Relaxed structures: AgTlSn2Cl6

In AgTlSn2Cl6, one Sn atom in 6 (3-fold site) was replaced by Sb, Pb or Bi. All runs used one cell of 30 atoms, in which the atoms and the lattice relaxed.

AgTlSn2Cl6 (P1), relaxed in HSE06:
30
Lattice="-0.039 4.7462 -6.923 0.6573 -9.0223 -7.0066 -10.1368 -6.7445 -0.0764" pbc="T T T"
Tl 0.593 -4.277 -13.911
Sn -6.241 -8.007 -12.285
Cl -4.914 -5.977 -11.494
Cl -0.483 -2.76 -11.273
Ag -9.624 -6.716 -10.353
Ag -2.634 -6.809 -10.33
Cl -7.324 -8.262 -9.989
Sn 0.321 -3.817 -9.114
Sn -6.669 -3.724 -9.137
Cl -5.164 -11.621 -8.656
Cl -2.017 -4.783 -8.603
Cl -9.007 -4.69 -8.626
Cl -3.349 -8.459 -8.005
Cl -0.202 -1.621 -7.952
Cl -7.192 -1.528 -7.975
Tl -6.358 -8.93 -7.011
Tl -3.211 -2.093 -6.958
Cl -8.222 -11.24 -5.927
Cl -5.075 -4.402 -5.873
Cl -1.928 2.435 -5.82
Sn -3.055 -5.915 -5.309
Sn 0.092 0.922 -5.256
Cl -1.728 -3.885 -4.517
Cl -8.718 -3.792 -4.54
Cl -7.434 -7.413 -4.373
Cl -4.287 -0.575 -4.32
Ag -6.438 -4.625 -3.376
Cl -4.138 -6.171 -3.013
Cl -0.992 0.667 -2.959
Sn -3.483 -1.633 -2.161

Pb substituting for Sn (3-fold site) in AgTlSn2Cl6 (P1), 1 in 6, relaxed in PBEsol:
30
Lattice="0.0586 4.6757 -6.4181 0.4937 -8.7721 -6.4254 -9.9873 -6.7703 -0.0189" pbc="T T T"
Sn -6.071 -7.891 -11.509
Cl -0.656 -2.499 -10.47
Cl -4.931 -5.831 -10.372
Ag -9.459 -6.715 -9.488
Ag -2.607 -6.688 -9.519
Cl -7.368 -8.404 -9.241
Pb -9.418 -10.449 -8.324
Sn -6.344 -3.614 -8.316
Cl -5.144 -11.479 -7.782
Cl -1.868 -4.878 -7.751
Cl -8.704 -4.748 -7.84
Cl -3.278 -8.22 -7.221
Cl -7.086 -1.425 -7.174
Cl -0.158 -1.296 -7.118
Tl -6.217 -8.771 -6.368
Tl 0.367 -8.77 -6.446
Tl -3.036 -2.124 -6.421
Cl -8.313 -10.996 -5.554
Cl -2.015 2.371 -5.559
Cl -5.198 -4.273 -5.534
Sn -9.742 -5.829 -5.139
Sn -2.999 -5.848 -5.066
Cl -4.363 -0.605 -4.066
Cl -7.472 -7.19 -4.045
Cl -1.81 -3.782 -4.01
Cl -8.701 -3.674 -3.887
Ag -6.362 -4.56 -3.119
Cl -1.098 0.236 -2.958
Cl -4.283 -6.252 -2.781
Sn -3.23 -1.687 -1.969

Pb substituting for Sn (3-fold site) in AgTlSn2Cl6 (P1), 1 in 6, relaxed in HSE06:
30
Lattice="-0.0201 4.8073 -6.8474 0.5589 -9.0733 -6.8882 -10.173 -6.8874 -0.0908" pbc="T T T"
Sn -6.291 -8.064 -12.215
Cl -5.021 -6.048 -11.281
Cl -0.574 -2.715 -11.146
Ag -2.682 -6.84 -10.181
Ag -9.731 -6.887 -10.136
Cl -7.45 -8.432 -9.932
Pb -9.704 -10.721 -9.055
Sn -6.729 -3.668 -9
Cl -9.043 -4.721 -8.566
Cl -5.281 -11.702 -8.501
Cl -1.91 -4.998 -8.376
Cl -3.362 -8.569 -7.91
Cl -0.169 -1.523 -7.735
Tl -6.368 -8.989 -6.911
Tl 0.317 -8.995 -6.939
Tl -3.105 -2.253 -6.877
Cl -8.293 -11.351 -5.972
Cl -1.96 2.452 -5.791
Cl -5.16 -4.467 -5.733
Sn -10.027 -5.856 -5.38
Sn -3.135 -6.024 -5.194
Cl -7.466 -7.46 -4.351
Cl -1.776 -4.003 -4.415
Cl -8.882 -3.793 -4.309
Cl -4.365 -0.667 -4.339
Ag -6.507 -4.655 -3.323
Cl -1.035 0.464 -3.103
Cl -4.206 -6.252 -2.88
Sn -3.484 -1.707 -2.214
Cl -7.367 -6.279 -1.053
